Computed properties of SrNbRu2Si2 (P4mm)

This crystal was modelled from SrHfRu2Si2 (P4mm; itself made from LaFeSi by substitution) by replacing Hf by Nb.

We optimised the atoms and lattice with plane-wave PBE in VASP, keeping the symmetry. For comparison we relaxed it with the machine-learned potential MACE-MPA-0.

Computing times, on virtual CPUs of a shared server
Method | k-points | One run
PBE (VASP) | 9×9×5 | 88 s on 1 CPU
MACE-MPA-0 | n/a | under 1 s on 1 CPU
One run is the wall time to compute the 6-atom cell from scratch, at fixed geometry with those k-points, plus any analysis of its bands, orbitals and charges, which differs between methods.

The density of states is a broadened average over interpolated bands, and can be 20% or more from the value at the Fermi level itself.

The crystal is tetragonal (P4mm). Its primitive cell in JSON:
{"lattice_angstrom": [[4.092, 0.0, 0.0], [0.0, -4.092, 0.0], [0.0, 0.0, -7.1974]], "species": ["Si", "Si", "Sr", "Ru", "Ru", "Nb"], "fractional": [[0.5, 0.5, 0.7911], [0.0, 0.0, 0.1709], [0.5, 0.5, 0.3487], [0.0, 0.5, 0.9734], [0.5, 0.0, 0.9734], [0.0, 0.0, 0.7424]]}

Formation energy (eV/atom): PBE gives −0.325, MACE-MPA-0 gives −0.361
Volume per atom (Å³): PBE gives 20.09, MACE-MPA-0 gives 19.87
Bulk modulus (GPa): MACE-MPA-0 gives 91
Density of states at E_F (states/eV per atom): PBE gives 0.80

It has no band gap in PBE, and the states at the Fermi level are mainly Ru d and Nb d.

At 0 K, MACE-MPA-0 finds no imaginary vibration in a supercell of 24 atoms.